Relaxed structures: Cd3HgS2Te2

In Cd3HgS2Te2, one Hg atom in 4 was replaced by Sb or Bi. All runs used one cell of 32 atoms, in which the atoms and the lattice relaxed.

Cd3HgS2Te2 (Amm2), relaxed in r2SCAN+D3(BJ) (our DFT code):
{"group": "Amm2", "cell": {"a": 4.398, "b": 8.78, "c": 12.284}, "sites": [["Cd", "2b", 0.5, 0, 0.4834], ["Cd", "4d", 0, 0.2469, 0.7655], ["Hg", "2b", 0.5, 0, 0.9882], ["S", "4e", 0.5, 0.2496, 0.3736], ["Te", "2a", 0, 0, 0.127], ["Te", "2a", 0, 0, 0.6231]]}

Cd3HgS2Te2 (Amm2), relaxed in MS-PBEl (VASP):
{"group": "Amm2", "cell": {"a": 4.441, "b": 8.863, "c": 12.437}, "sites": [["Cd", "2b", 0.5, 0, 0.4841], ["Cd", "4d", 0, 0.246, 0.7637], ["Hg", "2b", 0.5, 0, 0.9924], ["S", "4e", 0.5, 0.2494, 0.8737], ["Te", "2a", 0, 0, 0.1265], ["Te", "2a", 0, 0, 0.6223]]}

Cd3HgS2Te2 (Amm2), relaxed in HSE06 (our DFT code):
{"group": "Amm2", "cell": {"a": 4.416, "b": 8.817, "c": 12.418}, "sites": [["Cd", "2b", 0.5, 0, 0.4842], ["Cd", "4d", 0, 0.2476, 0.7649], ["Hg", "2b", 0.5, 0, 0.9885], ["S", "4e", 0.5, 0.2499, 0.3739], ["Te", "2a", 0, 0, 0.1261], ["Te", "2a", 0, 0, 0.6235]]}

Sb substituting for Hg in Cd3HgS2Te2 (Amm2), 1 in 4, relaxed in r2SCAN (our DFT code):
{"group": "Cmm2", "cell": {"a": 8.816, "b": 18.138, "c": 12.185}, "sites": [["Cd", "2a", 0, 0, 0.5099], ["Cd", "2b", 0, 0.5, 0.5099], ["Cd", "4e", 0, 0.2378, 0.0062], ["Cd", "8f", 0.2428, 0.3767, 0.7331], ["Cd", "8f", 0.2469, 0.3713, 0.2355], ["Hg", "2a", 0, 0, 0.0186], ["Hg", "4e", 0, 0.2435, 0.5212], ["S", "4e", 0, 0.1183, 0.6303], ["S", "4e", 0, 0.124, 0.1276], ["S", "4e", 0, 0.3565, 0.1211], ["S", "4e", 0, 0.3777, 0.6192], ["Sb", "2b", 0, 0.5, 0.051], ["Te", "4c", 0.25, 0.25, 0.3785], ["Te", "4c", 0.25, 0.25, 0.8656], ["Te", "4d", 0.238, 0.5, 0.8829], ["Te", "4d", 0.2487, 0.5, 0.3653]]}

Sb substituting for Hg in Cd3HgS2Te2 (Amm2), 1 in 4, relaxed in PBEsol (our DFT code):
{"group": "Cmm2", "cell": {"a": 8.718, "b": 17.946, "c": 12.085}, "sites": [["Cd", "2a", 0, 0, 0.5102], ["Cd", "2b", 0, 0.5, 0.51], ["Cd", "4e", 0, 0.2373, 0.0064], ["Cd", "8f", 0.243, 0.3768, 0.7335], ["Cd", "8f", 0.2467, 0.3714, 0.2356], ["Hg", "2a", 0, 0, 0.0185], ["Hg", "4e", 0, 0.2444, 0.5214], ["S", "4e", 0, 0.1189, 0.6296], ["S", "4e", 0, 0.1234, 0.1276], ["S", "4e", 0, 0.3562, 0.1212], ["S", "4e", 0, 0.3773, 0.6189], ["Sb", "2b", 0, 0.5, 0.0521], ["Te", "4c", 0.25, 0.25, 0.378], ["Te", "4c", 0.25, 0.25, 0.8659], ["Te", "4d", 0.2384, 0.5, 0.8822], ["Te", "4d", 0.2486, 0.5, 0.3652]]}

Sb substituting for Hg in Cd3HgS2Te2 (Amm2), 1 in 4, relaxed in MS-PBEl (VASP):
{"group": "Cmm2", "cell": {"a": 8.872, "b": 18.148, "c": 12.304}, "sites": [["Cd", "2a", 0, 0, 0.5095], ["Cd", "2b", 0, 0.5, 0.5102], ["Cd", "4e", 0, 0.2382, 0.0072], ["Cd", "8f", 0.2434, 0.3759, 0.7347], ["Cd", "8f", 0.2487, 0.3723, 0.2366], ["Hg", "2a", 0, 0, 0.0096], ["Hg", "4e", 0, 0.2436, 0.5147], ["S", "4e", 0, 0.1197, 0.6296], ["S", "4e", 0, 0.123, 0.127], ["S", "4e", 0, 0.3575, 0.1233], ["S", "4e", 0, 0.3771, 0.6205], ["Sb", "2b", 0, 0.5, 0.0487], ["Te", "4c", 0.25, 0.25, 0.3778], ["Te", "4c", 0.25, 0.25, 0.8685], ["Te", "4d", 0.2381, 0.5, 0.8823], ["Te", "4d", 0.2484, 0.5, 0.3675]]}

Bi substituting for Hg in Cd3HgS2Te2 (Amm2), 1 in 4, relaxed in r2SCAN (our DFT code):
{"group": "Cmm2", "cell": {"a": 8.821, "b": 18.111, "c": 12.295}, "sites": [["Bi", "2b", 0, 0.5, 0.0401], ["Cd", "2a", 0, 0, 0.5108], ["Cd", "2b", 0, 0.5, 0.511], ["Cd", "4e", 0, 0.2398, 0.008], ["Cd", "8f", 0.2457, 0.375, 0.7315], ["Cd", "8f", 0.2497, 0.3713, 0.2377], ["Hg", "2a", 0, 0, 0.022], ["Hg", "4e", 0, 0.2466, 0.5205], ["S", "4e", 0, 0.1198, 0.6273], ["S", "4e", 0, 0.1246, 0.1275], ["S", "4e", 0, 0.3568, 0.1268], ["S", "4e", 0, 0.3781, 0.621], ["Te", "4c", 0.25, 0.25, 0.3788], ["Te", "4c", 0.25, 0.25, 0.8675], ["Te", "4d", 0.2486, 0.5, 0.8754], ["Te", "4d", 0.2487, 0.5, 0.3669]]}

Bi substituting for Hg in Cd3HgS2Te2 (Amm2), 1 in 4, relaxed in PBEsol (our DFT code):
{"group": "Cmm2", "cell": {"a": 8.725, "b": 17.918, "c": 12.202}, "sites": [["Bi", "2b", 0, 0.5, 0.0395], ["Cd", "2a", 0, 0, 0.5116], ["Cd", "2b", 0, 0.5, 0.5116], ["Cd", "4e", 0, 0.2395, 0.0086], ["Cd", "8f", 0.2458, 0.3747, 0.7317], ["Cd", "8f", 0.2495, 0.3718, 0.2379], ["Hg", "2a", 0, 0, 0.0219], ["Hg", "4e", 0, 0.247, 0.52], ["S", "4e", 0, 0.1207, 0.6266], ["S", "4e", 0, 0.124, 0.1276], ["S", "4e", 0, 0.3566, 0.1272], ["S", "4e", 0, 0.3774, 0.6207], ["Te", "4c", 0.25, 0.25, 0.3779], ["Te", "4c", 0.25, 0.25, 0.8682], ["Te", "4d", 0.2488, 0.5, 0.3677], ["Te", "4d", 0.2498, 0, 0.8741]]}

Bi substituting for Hg in Cd3HgS2Te2 (Amm2), 1 in 4, relaxed in r2SCAN+D3(BJ) (our DFT code):
{"group": "Cmm2", "cell": {"a": 8.769, "b": 18.044, "c": 12.176}, "sites": [["Bi", "2b", 0, 0.5, 0.0461], ["Cd", "2a", 0, 0, 0.5096], ["Cd", "2b", 0, 0.5, 0.51], ["Cd", "4e", 0, 0.2388, 0.0066], ["Cd", "8f", 0.245, 0.3758, 0.7317], ["Cd", "8f", 0.2492, 0.3707, 0.2374], ["Hg", "2a", 0, 0, 0.0213], ["Hg", "4e", 0, 0.246, 0.5225], ["S", "4e", 0, 0.1192, 0.6275], ["S", "4e", 0, 0.1243, 0.1273], ["S", "4e", 0, 0.3552, 0.1262], ["S", "4e", 0, 0.3782, 0.6201], ["Te", "4c", 0.25, 0.25, 0.3799], ["Te", "4c", 0.25, 0.25, 0.8659], ["Te", "4d", 0.2461, 0.5, 0.8769], ["Te", "4d", 0.2485, 0.5, 0.3653]]}

Bi substituting for Hg in Cd3HgS2Te2 (Amm2), 1 in 4, relaxed in MS-PBEl (VASP):
{"group": "Cmm2", "cell": {"a": 8.881, "b": 18.106, "c": 12.446}, "sites": [["Bi", "2b", 0, 0.5, 0.0303], ["Cd", "2a", 0, 0, 0.5121], ["Cd", "2b", 0, 0.5, 0.5123], ["Cd", "4e", 0, 0.2415, 0.0101], ["Cd", "8f", 0.2458, 0.3731, 0.7326], ["Cd", "8f", 0.2484, 0.1274, 0.2394], ["Hg", "2a", 0, 0, 0.0154], ["Hg", "4e", 0, 0.2463, 0.5126], ["S", "4e", 0, 0.1214, 0.6277], ["S", "4e", 0, 0.124, 0.1272], ["S", "4e", 0, 0.3596, 0.1287], ["S", "4e", 0, 0.3769, 0.6222], ["Te", "4c", 0.25, 0.25, 0.3777], ["Te", "4c", 0.25, 0.25, 0.8712], ["Te", "4d", 0.249, 0.5, 0.3706], ["Te", "4d", 0.2493, 0, 0.8729]]}

Bi substituting for Hg in Cd3HgS2Te2 (Amm2), 1 in 4, relaxed in HSE06 (our DFT code):
{"group": "Cmm2", "cell": {"a": 8.828, "b": 18.056, "c": 12.377}, "sites": [["Bi", "2b", 0, 0.5, 0.0331], ["Cd", "2a", 0, 0, 0.5121], ["Cd", "2b", 0, 0.5, 0.5123], ["Cd", "4e", 0, 0.2408, 0.0099], ["Cd", "8f", 0.2468, 0.3737, 0.7315], ["Cd", "8f", 0.2498, 0.1278, 0.2382], ["Hg", "2a", 0, 0, 0.0214], ["Hg", "4e", 0, 0.2479, 0.5175], ["S", "4e", 0, 0.1217, 0.6261], ["S", "4e", 0, 0.124, 0.1272], ["S", "4e", 0, 0.359, 0.1269], ["S", "4e", 0, 0.3772, 0.6223], ["Te", "4c", 0.25, 0.25, 0.3779], ["Te", "4c", 0.25, 0.25, 0.8699], ["Te", "4d", 0.2483, 0, 0.874], ["Te", "4d", 0.2488, 0.5, 0.3693]]}
